Relaxed structures: SbP5

Biaxial strain was applied to SbP5 in the (001) plane. Positive strain is tensile. The atoms and the rest of the lattice relaxed, so that the only stress is the imposed one.

SbP5 (Cm), relaxed in r2SCAN+D3(BJ) (VASP):
{"group": "Cm", "cell": {"a": 13.117, "b": 3.487, "c": 5.631, "beta": 106.97}, "sites": [["P", "2a", 0.0175, 0, 0.4915], ["P", "2a", 0.131, 0.5, 0.6237], ["P", "2a", 0.2203, 0.5, 0.3437], ["P", "2a", 0.3316, 0, 0.4842], ["P", "2a", 0.3517, 0, 0.8944], ["Sb", "2a", 0.4976, 0.5, 0.9969]]}

SbP5 (Cm), relaxed in rev-vdW-DF2 (VASP):
{"group": "Cm", "cell": {"a": 12.688, "b": 3.574, "c": 5.607, "beta": 108.08}, "sites": [["P", "2a", 0.0217, 0, 0.5215], ["P", "2a", 0.1427, 0.5, 0.6414], ["P", "2a", 0.215, 0.5, 0.3226], ["P", "2a", 0.3324, 0, 0.4685], ["P", "2a", 0.3426, 0, 0.8833], ["Sb", "2a", 0.4954, 0.5, 0.997]]}

SbP5 (Cm), -1.5% biaxial strain in the (001) plane, relaxed in r2SCAN+D3(BJ) (VASP):
{"group": "Cm", "cell": {"a": 12.938, "b": 3.434, "c": 5.627, "beta": 105.83}, "sites": [["P", "2a", 0.0161, 0, 0.4935], ["P", "2a", 0.1306, 0.5, 0.623], ["P", "2a", 0.2222, 0.5, 0.3419], ["P", "2a", 0.3338, 0, 0.4861], ["P", "2a", 0.3496, 0, 0.8944], ["Sb", "2a", 0.4975, 0.5, 0.9953]]}

SbP5 (Cm), -1.5% biaxial strain in the (001) plane, relaxed in rev-vdW-DF2 (VASP):
{"group": "Cm", "cell": {"a": 12.494, "b": 3.521, "c": 5.614, "beta": 106.75}, "sites": [["P", "2a", 0.0199, 0, 0.52], ["P", "2a", 0.1418, 0.5, 0.639], ["P", "2a", 0.2178, 0.5, 0.3231], ["P", "2a", 0.3354, 0, 0.4725], ["P", "2a", 0.3399, 0, 0.8835], ["Sb", "2a", 0.495, 0.5, 0.9962]]}

SbP5 (Cm), -3% biaxial strain in the (001) plane, relaxed in r2SCAN+D3(BJ) (VASP):
{"group": "Cm", "cell": {"a": 12.743, "b": 3.382, "c": 5.636, "beta": 104.81}, "sites": [["P", "2a", 0.0148, 0, 0.4959], ["P", "2a", 0.1307, 0.5, 0.6227], ["P", "2a", 0.2238, 0.5, 0.3402], ["P", "2a", 0.336, 0, 0.4881], ["P", "2a", 0.347, 0, 0.8934], ["Sb", "2a", 0.4975, 0.5, 0.994]]}

SbP5 (Cm), -3% biaxial strain in the (001) plane, relaxed in rev-vdW-DF2 (VASP):
{"group": "Cm", "cell": {"a": 12.305, "b": 3.467, "c": 5.626, "beta": 105.43}, "sites": [["P", "2a", 0.0179, 0, 0.5172], ["P", "2a", 0.1408, 0.5, 0.637], ["P", "2a", 0.2204, 0.5, 0.3237], ["P", "2a", 0.3374, 0, 0.8837], ["P", "2a", 0.3382, 0, 0.4768], ["Sb", "2a", 0.4951, 0.5, 0.9959]]}

SbP5 (Cm), -4.5% biaxial strain in the (001) plane, relaxed in r2SCAN+D3(BJ) (VASP):
{"group": "Cm", "cell": {"a": 12.549, "b": 3.33, "c": 5.662, "beta": 103.74}, "sites": [["P", "2a", 0.0134, 0, 0.4981], ["P", "2a", 0.1307, 0.5, 0.6228], ["P", "2a", 0.2254, 0.5, 0.3396], ["P", "2a", 0.3381, 0, 0.4904], ["P", "2a", 0.3446, 0, 0.8914], ["Sb", "2a", 0.4977, 0.5, 0.992]]}

SbP5 (Cm), -4.5% biaxial strain in the (001) plane, relaxed in rev-vdW-DF2 (VASP):
{"group": "Cm", "cell": {"a": 12.118, "b": 3.413, "c": 5.656, "beta": 104.03}, "sites": [["P", "2a", 0.0162, 0, 0.516], ["P", "2a", 0.1401, 0.5, 0.6362], ["P", "2a", 0.2225, 0.5, 0.3243], ["P", "2a", 0.3346, 0, 0.8813], ["P", "2a", 0.341, 0, 0.4799], ["Sb", "2a", 0.4953, 0.5, 0.9966]]}

SbP5 (Cm), -4.5% biaxial strain in the (001) plane, other dimensions held, relaxed in r2SCAN+D3(BJ) (VASP):
{"group": "Cm", "cell": {"a": 12.541, "b": 3.33, "c": 5.608, "beta": 106.22}, "sites": [["P", "2a", 0.0143, 0, 0.4995], ["P", "2a", 0.1343, 0.5, 0.6273], ["P", "2a", 0.2209, 0.5, 0.3318], ["P", "2a", 0.3366, 0, 0.4839], ["P", "2a", 0.3445, 0, 0.8899], ["Sb", "2a", 0.4992, 0.5, 0.0019]]}

SbP5 (Cm), -4.5% biaxial strain in the (001) plane, other dimensions held, relaxed in rev-vdW-DF2 (VASP):
{"group": "Cm", "cell": {"a": 12.113, "b": 3.413, "c": 5.583, "beta": 107.31}, "sites": [["P", "2a", 0.0172, 0, 0.5194], ["P", "2a", 0.1447, 0.5, 0.6406], ["P", "2a", 0.2162, 0.5, 0.314], ["P", "2a", 0.335, 0, 0.8806], ["P", "2a", 0.3386, 0, 0.4726], ["Sb", "2a", 0.4981, 0.5, 0.0072]]}
